Relaxed structures: Au7Sb3

One point defect at a time was put into Au7Sb3: Au-on-Sb antisite (10-fold site); Sb vacancy (8-fold site); Au vacancy (site 1 of 4). The perfect cell has 30 atoms. Its lattice was held, and the atoms relaxed.

Au7Sb3 (P-1), relaxed in PBEsol:
{"group": "P-1", "cell": {"a": 3.775, "b": 5.674, "c": 9.855, "alpha": 73.37, "beta": 78.96, "gamma": 90.0}, "sites": [["Au", "1a", 0, 0, 0], ["Au", "2i", 0.1843, 0.6856, 0.6311], ["Au", "2i", 0.4034, 0.6581, 0.1924], ["Au", "2i", 0.4046, 0.1478, 0.1918], ["Sb", "1c", 0, 0.5, 0], ["Sb", "2i", 0.2018, 0.2018, 0.5974]]}

Au7Sb3 (P-1), relaxed in r2SCAN:
{"group": "P-1", "cell": {"a": 3.832, "b": 5.635, "c": 10.081, "alpha": 106.16, "beta": 100.96, "gamma": 90.0}, "sites": [["Au", "1a", 0, 0, 0], ["Au", "2i", 0.1882, 0.6895, 0.3777], ["Au", "2i", 0.4023, 0.6542, 0.8061], ["Au", "2i", 0.4035, 0.1481, 0.8057], ["Sb", "1c", 0, 0.5, 0], ["Sb", "2i", 0.2009, 0.1995, 0.3983]]}

A neutral Au-on-Sb antisite (10-fold site) in Au7Sb3 (P-1), 30-atom cell, relaxed in PBEsol:
{"group": "P-1", "cell": {"a": 6.815, "b": 9.444, "c": 9.855, "alpha": 88.92, "beta": 69.86, "gamma": 86.71}, "sites": [["Au", "1d", 0.5, 0, 0], ["Au", "1e", 0.5, 0.5, 0], ["Au", "2i", 0.0118, 0.1699, 0.6335], ["Au", "2i", 0.0755, 0.5773, 0.1881], ["Au", "2i", 0.0756, 0.0835, 0.1917], ["Au", "2i", 0.1712, 0.3351, 0.9998], ["Au", "2i", 0.2639, 0.5771, 0.8116], ["Au", "2i", 0.2667, 0.0839, 0.8083], ["Au", "2i", 0.3158, 0.5002, 0.3678], ["Au", "2i", 0.3543, 0.83, 0.6337], ["Au", "2i", 0.4004, 0.2519, 0.1873], ["Au", "2i", 0.4123, 0.7482, 0.1874], ["Sb", "2i", 0.0366, 0.6663, 0.6004], ["Sb", "2i", 0.1668, 0.8272, 0.9997], ["Sb", "2i", 0.296, 0.9999, 0.4083], ["Sb", "2i", 0.3623, 0.3345, 0.6001]]}

A neutral Au-on-Sb antisite (10-fold site) in Au7Sb3 (P-1), 30-atom cell, relaxed in r2SCAN:
{"group": "P-1", "cell": {"a": 6.814, "b": 9.513, "c": 10.081, "alpha": 89.33, "beta": 70.31, "gamma": 87.89}, "sites": [["Au", "1d", 0.5, 0, 0], ["Au", "1e", 0.5, 0.5, 0], ["Au", "2i", 0.0143, 0.1688, 0.6263], ["Au", "2i", 0.0736, 0.0833, 0.1919], ["Au", "2i", 0.0765, 0.5777, 0.1913], ["Au", "2i", 0.1722, 0.3355, 0.0004], ["Au", "2i", 0.2633, 0.0824, 0.8096], ["Au", "2i", 0.2664, 0.5775, 0.809], ["Au", "2i", 0.3112, 0.4996, 0.3777], ["Au", "2i", 0.36, 0.8305, 0.6262], ["Au", "2i", 0.3989, 0.2524, 0.1911], ["Au", "2i", 0.4115, 0.7476, 0.192], ["Sb", "2i", 0.0332, 0.667, 0.6058], ["Sb", "2i", 0.1732, 0.8235, 0.001], ["Sb", "2i", 0.2952, 0.9996, 0.4104], ["Sb", "2i", 0.3593, 0.3342, 0.6074]]}

A neutral Sb vacancy (8-fold site) in Au7Sb3 (P-1), 30-atom cell, relaxed in PBEsol:
29
Lattice="-1.5859 -3.7748 5.4481 -1.5859 7.5497 5.4481 -8.0958 1.8874 -5.2936" pbc="T T T"
Sb -8.764 1.927 -2.533
Au -5.684 1.941 -1.626
Sb -3.74 0.003 -1.08
Au -7.587 3.899 -0.669
Au -7.528 -0.054 -0.632
Au -9.632 5.695 0.14
Au -9.624 1.863 0.184
Au -2.214 1.704 0.869
Sb -5.999 5.894 1.189
Sb -6.008 1.647 1.253
Au -4.173 -0.386 1.727
Au -4.074 3.773 1.78
Au -8.326 0.018 2.004
Au -8.35 3.667 1.97
Au -8.286 7.603 1.97
Sb -1.111 3.778 2.618
Sb -10.342 5.624 2.907
Au -2.982 5.842 3.535
Au -2.952 1.747 3.633
Au -2.8 -1.889 3.718
Au -7.159 1.886 3.837
Au -7.264 5.616 3.808
Sb -5.169 -0.08 4.373
Sb -5.196 3.85 4.444
Au -9.125 3.752 4.766
Au -11.16 5.658 5.629
Au -3.738 2.031 6.247
Au -3.55 5.664 6.261
Au -5.767 4.151 7.217

A neutral Au vacancy (site 1 of 4) in Au7Sb3 (P-1), 30-atom cell, relaxed in PBEsol:
{"group": "P-1", "cell": {"a": 6.815, "b": 9.444, "c": 9.855, "alpha": 88.92, "beta": 69.86, "gamma": 86.71}, "sites": [["Au", "2i", 0.0885, 0.2497, 0.8129], ["Au", "2i", 0.0982, 0.7503, 0.8139], ["Au", "2i", 0.1446, 0.1683, 0.3695], ["Au", "2i", 0.1858, 0.4998, 0.6296], ["Au", "2i", 0.2305, 0.9154, 0.1948], ["Au", "2i", 0.2405, 0.4208, 0.1883], ["Au", "2i", 0.3508, 0.6809, 0.9997], ["Au", "2i", 0.4253, 0.9157, 0.8045], ["Au", "2i", 0.4287, 0.4205, 0.8125], ["Au", "2i", 0.4847, 0.8314, 0.3702], ["Sb", "1c", 0, 0.5, 0], ["Sb", "2i", 0.1337, 0.6669, 0.4012], ["Sb", "2i", 0.1983, 0.0004, 0.6027], ["Sb", "2i", 0.3092, 0.1507, 0], ["Sb", "2i", 0.4657, 0.3328, 0.4001]]}

A neutral Au vacancy (site 1 of 4) in Au7Sb3 (P-1), 30-atom cell, relaxed in r2SCAN:
{"group": "P-1", "cell": {"a": 6.814, "b": 9.513, "c": 10.081, "alpha": 89.33, "beta": 70.31, "gamma": 87.89}, "sites": [["Au", "2i", 0.0754, 0.747, 0.8194], ["Au", "2i", 0.0794, 0.2521, 0.8084], ["Au", "2i", 0.1432, 0.1665, 0.3757], ["Au", "2i", 0.1884, 0.5009, 0.6202], ["Au", "2i", 0.2357, 0.4352, 0.1951], ["Au", "2i", 0.2415, 0.9248, 0.1889], ["Au", "2i", 0.3779, 0.6855, 0.9987], ["Au", "2i", 0.4136, 0.4265, 0.8112], ["Au", "2i", 0.419, 0.9065, 0.795], ["Au", "2i", 0.4738, 0.8315, 0.3791], ["Sb", "1c", 0, 0.5, 0], ["Sb", "2i", 0.1309, 0.6708, 0.4054], ["Sb", "2i", 0.189, 0.0074, 0.6154], ["Sb", "2i", 0.308, 0.1427, 0.981], ["Sb", "2i", 0.4678, 0.333, 0.397]]}
